Relaxed structures: IrCo2NiAl4

In IrCo2NiAl4, every Co atom was replaced by Cu, Rh, Ag or Pt. Each began in the structure of IrCo2NiAl4, and the atoms and the lattice relaxed within its symmetry.

IrPt2NiAl4 (Pmm2), relaxed in PBEsol (VASP):
{"group": "Pmm2", "cell": {"a": 2.934, "b": 4.288, "c": 8.591}, "sites": [["Al", "1a", 0, 0, 0.514], ["Al", "1a", 0, 0, 0.9844], ["Al", "1b", 0, 0.5, 0.2533], ["Al", "1b", 0, 0.5, 0.7474], ["Ir", "1d", 0.5, 0.5, 0.502], ["Ni", "1c", 0.5, 0, 0.7449], ["Pt", "1c", 0.5, 0, 0.2551], ["Pt", "1d", 0.5, 0.5, 0.9991]]}

IrPt2NiAl4 (Pmm2), held on the lattice of IrCo2NiAl4, relaxed in PBEsol (VASP):
{"group": "Pmm2", "cell": {"a": 2.893, "b": 4.086, "c": 8.141}, "sites": [["Al", "1a", 0, 0, 0.5163], ["Al", "1a", 0, 0, 0.9822], ["Al", "1b", 0, 0.5, 0.2522], ["Al", "1b", 0, 0.5, 0.7489], ["Ir", "1d", 0.5, 0.5, 0.5013], ["Ni", "1c", 0.5, 0, 0.7461], ["Pt", "1c", 0.5, 0, 0.2527], ["Pt", "1d", 0.5, 0.5, 0.0003]]}
